Relaxed structures: Sr2ZnTeO6

In Sr2ZnTeO6, one Zn atom in 4 was replaced by Ag, In or Sb. All runs used one cell of 40 atoms, in which the atoms and the lattice relaxed.

Sr2ZnTeO6 (C2/m), relaxed in r2SCAN+rVV10:
{"group": "C2/m", "cell": {"a": 9.677, "b": 5.591, "c": 5.653, "beta": 125.57}, "sites": [["O", "4i", 0.2407, 0.5, 0.7969], ["O", "8j", 0.0297, 0.2583, 0.2912], ["Sr", "4i", 0.2498, 0.5, 0.2523], ["Te", "2d", 0, 0.5, 0.5], ["Zn", "2a", 0, 0, 0]]}

Sr2ZnTeO6 (C2/m), relaxed in HSE06:
{"group": "C2/m", "cell": {"a": 9.712, "b": 5.613, "c": 5.669, "beta": 125.48}, "sites": [["O", "4i", 0.2383, 0.5, 0.798], ["O", "8j", 0.0318, 0.2601, 0.2954], ["Sr", "4i", 0.2498, 0, 0.7461], ["Te", "2d", 0, 0.5, 0.5], ["Zn", "2a", 0, 0, 0]]}

Sr2ZnTeO6 (C2/m), relaxed in HISS:
{"group": "C2/m", "cell": {"a": 9.658, "b": 5.58, "c": 5.632, "beta": 125.49}, "sites": [["O", "4i", 0.2379, 0.5, 0.7934], ["O", "8j", 0.0294, 0.2608, 0.2932], ["Sr", "4i", 0.2499, 0, 0.747], ["Te", "2d", 0, 0.5, 0.5], ["Zn", "2a", 0, 0, 0]]}

Ag substituting for Zn in Sr2ZnTeO6 (C2/m), 1 in 4, spin-polarized, relaxed in r2SCAN:
{"group": "C2/m", "cell": {"a": 11.33, "b": 11.2, "c": 9.884, "beta": 124.66}, "sites": [["Ag", "2a", 0, 0, 0], ["O", "4i", 0.1, 0.5, 0.2574], ["O", "4i", 0.108, 0, 0.2826], ["O", "8j", 0.0999, 0.2421, 0.7669], ["O", "8j", 0.1412, 0.3786, 0.5216], ["O", "8j", 0.145, 0.37, 0.03], ["O", "8j", 0.1519, 0.1219, 0.5446], ["O", "8j", 0.1602, 0.1295, 0.0511], ["Sr", "4i", 0.1211, 0.5, 0.7399], ["Sr", "4i", 0.1307, 0, 0.7534], ["Sr", "8j", 0.1308, 0.2495, 0.2539], ["Te", "4e", 0.25, 0.25, 0], ["Te", "4i", 0.2467, 0.5, 0.4903], ["Zn", "2b", 0, 0.5, 0], ["Zn", "4h", 0, 0.2468, 0.5]]}

Ag substituting for Zn in Sr2ZnTeO6 (C2/m), 1 in 4, spin-polarized, relaxed in PBEsol:
{"group": "C2/m", "cell": {"a": 11.314, "b": 11.163, "c": 9.871, "beta": 124.59}, "sites": [["Ag", "2a", 0, 0, 0], ["O", "4i", 0.0967, 0.5, 0.2568], ["O", "4i", 0.1048, 0, 0.2816], ["O", "8j", 0.0965, 0.2419, 0.7664], ["O", "8j", 0.1424, 0.3777, 0.525], ["O", "8j", 0.1464, 0.3705, 0.0347], ["O", "8j", 0.1533, 0.1227, 0.5488], ["O", "8j", 0.1626, 0.1282, 0.0562], ["Sr", "4i", 0.1208, 0.5, 0.738], ["Sr", "4i", 0.1318, 0, 0.754], ["Sr", "8j", 0.1319, 0.2495, 0.2541], ["Te", "4e", 0.25, 0.25, 0], ["Te", "4i", 0.2469, 0.5, 0.4904], ["Zn", "2b", 0, 0.5, 0], ["Zn", "4h", 0, 0.2465, 0.5]]}

Ag substituting for Zn in Sr2ZnTeO6 (C2/m), 1 in 4, spin-polarized, relaxed in r2SCAN+rVV10:
{"group": "C2/m", "cell": {"a": 11.305, "b": 11.163, "c": 9.838, "beta": 124.76}, "sites": [["Ag", "2a", 0, 0, 0], ["O", "4i", 0.0997, 0.5, 0.2565], ["O", "4i", 0.1074, 0, 0.2814], ["O", "8j", 0.0997, 0.2424, 0.7657], ["O", "8j", 0.1411, 0.3785, 0.5215], ["O", "8j", 0.1446, 0.3701, 0.0296], ["O", "8j", 0.1516, 0.1221, 0.5441], ["O", "8j", 0.1597, 0.1292, 0.0504], ["Sr", "4i", 0.1208, 0.5, 0.7399], ["Sr", "4i", 0.1304, 0, 0.7532], ["Sr", "8j", 0.1304, 0.2494, 0.2537], ["Te", "4e", 0.25, 0.25, 0], ["Te", "4i", 0.2467, 0.5, 0.4904], ["Zn", "2b", 0, 0.5, 0], ["Zn", "4h", 0, 0.247, 0.5]]}

Ag substituting for Zn in Sr2ZnTeO6 (C2/m), 1 in 4, spin-polarized, relaxed in HSE06:
{"group": "C2/m", "cell": {"a": 11.294, "b": 11.182, "c": 9.904, "beta": 124.41}, "sites": [["Ag", "2a", 0, 0, 0], ["O", "4i", 0.0996, 0.5, 0.2599], ["O", "4i", 0.1079, 0, 0.2855], ["O", "8j", 0.1001, 0.2428, 0.7699], ["O", "8j", 0.1427, 0.3791, 0.5231], ["O", "8j", 0.1468, 0.3695, 0.0322], ["O", "8j", 0.1536, 0.1214, 0.5468], ["O", "8j", 0.16, 0.1295, 0.051], ["Sr", "4i", 0.1223, 0.5, 0.7402], ["Sr", "4i", 0.1317, 0, 0.7542], ["Sr", "8j", 0.1316, 0.2495, 0.254], ["Te", "4e", 0.25, 0.25, 0], ["Te", "4i", 0.2465, 0.5, 0.49], ["Zn", "2b", 0, 0.5, 0], ["Zn", "4h", 0, 0.2465, 0.5]]}

Ag substituting for Zn in Sr2ZnTeO6 (C2/m), 1 in 4, spin-polarized, relaxed in HISS:
{"group": "C2/m", "cell": {"a": 11.232, "b": 11.123, "c": 9.834, "beta": 124.53}, "sites": [["Ag", "2a", 0, 0, 0], ["O", "4i", 0.1011, 0.5, 0.2597], ["O", "4i", 0.1093, 0, 0.285], ["O", "8j", 0.1021, 0.2435, 0.7695], ["O", "8j", 0.142, 0.3796, 0.5213], ["O", "8j", 0.1461, 0.3691, 0.03], ["O", "8j", 0.1527, 0.121, 0.5442], ["O", "8j", 0.1576, 0.13, 0.0464], ["Sr", "4i", 0.1225, 0.5, 0.7413], ["Sr", "4i", 0.1311, 0, 0.7538], ["Sr", "8j", 0.1307, 0.2495, 0.2536], ["Te", "4e", 0.25, 0.25, 0], ["Te", "4i", 0.2464, 0.5, 0.49], ["Zn", "2b", 0, 0.5, 0], ["Zn", "4h", 0, 0.247, 0.5]]}

In substituting for Zn in Sr2ZnTeO6 (C2/m), 1 in 4, relaxed in r2SCAN:
{"group": "C2/m", "cell": {"a": 11.444, "b": 11.332, "c": 9.812, "beta": 125.44}, "sites": [["In", "2a", 0, 0, 0], ["O", "4i", 0.0954, 0, 0.261], ["O", "4i", 0.1035, 0.5, 0.2596], ["O", "8j", 0.0992, 0.2455, 0.7609], ["O", "8j", 0.1455, 0.3711, 0.0287], ["O", "8j", 0.146, 0.1212, 0.5306], ["O", "8j", 0.1462, 0.3794, 0.5308], ["O", "8j", 0.1527, 0.1299, 0.0428], ["Sr", "4i", 0.1186, 0.5, 0.7443], ["Sr", "4i", 0.1309, 0, 0.7464], ["Sr", "8j", 0.1298, 0.2554, 0.2553], ["Te", "4e", 0.25, 0.25, 0], ["Te", "4i", 0.2492, 0, 0.4997], ["Zn", "2b", 0, 0.5, 0], ["Zn", "4h", 0, 0.2489, 0.5]]}

In substituting for Zn in Sr2ZnTeO6 (C2/m), 1 in 4, relaxed in PBEsol:
{"group": "C2/m", "cell": {"a": 11.432, "b": 11.299, "c": 9.788, "beta": 125.41}, "sites": [["In", "2a", 0, 0, 0], ["O", "4i", 0.0912, 0, 0.2604], ["O", "4i", 0.1001, 0.5, 0.2585], ["O", "8j", 0.0953, 0.2447, 0.7602], ["O", "8j", 0.147, 0.3719, 0.0327], ["O", "8j", 0.1474, 0.3786, 0.5344], ["O", "8j", 0.1476, 0.122, 0.5345], ["O", "8j", 0.1557, 0.1293, 0.0491], ["Sr", "4i", 0.1189, 0.5, 0.7437], ["Sr", "4i", 0.132, 0, 0.7466], ["Sr", "8j", 0.1308, 0.2556, 0.2555], ["Te", "4e", 0.25, 0.25, 0], ["Te", "4i", 0.2492, 0, 0.4995], ["Zn", "2b", 0, 0.5, 0], ["Zn", "4h", 0, 0.2488, 0.5]]}

In substituting for Zn in Sr2ZnTeO6 (C2/m), 1 in 4, relaxed in r2SCAN+rVV10:
{"group": "C2/m", "cell": {"a": 11.41, "b": 11.289, "c": 9.778, "beta": 125.47}, "sites": [["In", "2a", 0, 0, 0], ["O", "4i", 0.0951, 0, 0.2608], ["O", "4i", 0.1035, 0.5, 0.2591], ["O", "8j", 0.099, 0.2451, 0.7604], ["O", "8j", 0.145, 0.3713, 0.0282], ["O", "8j", 0.1457, 0.1215, 0.5304], ["O", "8j", 0.1459, 0.3792, 0.5308], ["O", "8j", 0.1528, 0.1298, 0.0432], ["Sr", "4i", 0.1184, 0.5, 0.7442], ["Sr", "4i", 0.1309, 0, 0.7464], ["Sr", "8j", 0.1296, 0.2553, 0.2552], ["Te", "4e", 0.25, 0.25, 0], ["Te", "4i", 0.2492, 0, 0.4997], ["Zn", "2b", 0, 0.5, 0], ["Zn", "4h", 0, 0.249, 0.5]]}

Sb substituting for Zn in Sr2ZnTeO6 (C2/m), 1 in 4, relaxed in r2SCAN:
{"group": "C2/m", "cell": {"a": 11.466, "b": 11.361, "c": 9.904, "beta": 125.03}, "sites": [["O", "4i", 0.097, 0, 0.2605], ["O", "4i", 0.1027, 0.5, 0.2565], ["O", "8j", 0.0976, 0.241, 0.7678], ["O", "8j", 0.1408, 0.3776, 0.5255], ["O", "8j", 0.146, 0.1229, 0.5346], ["O", "8j", 0.1474, 0.3703, 0.0315], ["O", "8j", 0.1603, 0.1306, 0.0531], ["Sb", "2a", 0, 0, 0], ["Sr", "4i", 0.1138, 0.5, 0.7367], ["Sr", "4i", 0.1317, 0, 0.7458], ["Sr", "8j", 0.1338, 0.2562, 0.2594], ["Te", "4e", 0.25, 0.25, 0], ["Te", "4i", 0.249, 0.5, 0.496], ["Zn", "2b", 0, 0.5, 0], ["Zn", "4h", 0, 0.2477, 0.5]]}

Sb substituting for Zn in Sr2ZnTeO6 (C2/m), 1 in 4, relaxed in PBEsol:
{"group": "C2/m", "cell": {"a": 11.438, "b": 11.328, "c": 9.892, "beta": 125.06}, "sites": [["O", "4i", 0.0922, 0, 0.2546], ["O", "4i", 0.0994, 0.5, 0.2557], ["O", "8j", 0.0944, 0.2441, 0.767], ["O", "8j", 0.1418, 0.3766, 0.5296], ["O", "8j", 0.1447, 0.124, 0.5351], ["O", "8j", 0.1507, 0.3714, 0.0383], ["O", "8j", 0.1589, 0.1294, 0.054], ["Sb", "2a", 0, 0, 0], ["Sr", "4i", 0.1144, 0.5, 0.7361], ["Sr", "4i", 0.1304, 0, 0.7434], ["Sr", "8j", 0.1356, 0.2565, 0.2603], ["Te", "4e", 0.25, 0.25, 0], ["Te", "4i", 0.249, 0.5, 0.4967], ["Zn", "2b", 0, 0.5, 0], ["Zn", "4h", 0, 0.2486, 0.5]]}

Sb substituting for Zn in Sr2ZnTeO6 (C2/m), 1 in 4, relaxed in r2SCAN+rVV10:
{"group": "C2/m", "cell": {"a": 11.437, "b": 11.321, "c": 9.866, "beta": 125.08}, "sites": [["O", "4i", 0.0965, 0, 0.2601], ["O", "4i", 0.1026, 0.5, 0.2558], ["O", "8j", 0.0974, 0.2406, 0.7669], ["O", "8j", 0.1406, 0.3774, 0.5255], ["O", "8j", 0.1458, 0.1231, 0.5345], ["O", "8j", 0.1467, 0.3705, 0.0308], ["O", "8j", 0.1603, 0.1304, 0.0534], ["Sb", "2a", 0, 0, 0], ["Sr", "4i", 0.1135, 0.5, 0.7367], ["Sr", "4i", 0.1316, 0, 0.7458], ["Sr", "8j", 0.1335, 0.2561, 0.2593], ["Te", "4e", 0.25, 0.25, 0], ["Te", "4i", 0.249, 0.5, 0.496], ["Zn", "2b", 0, 0.5, 0], ["Zn", "4h", 0, 0.2477, 0.5]]}
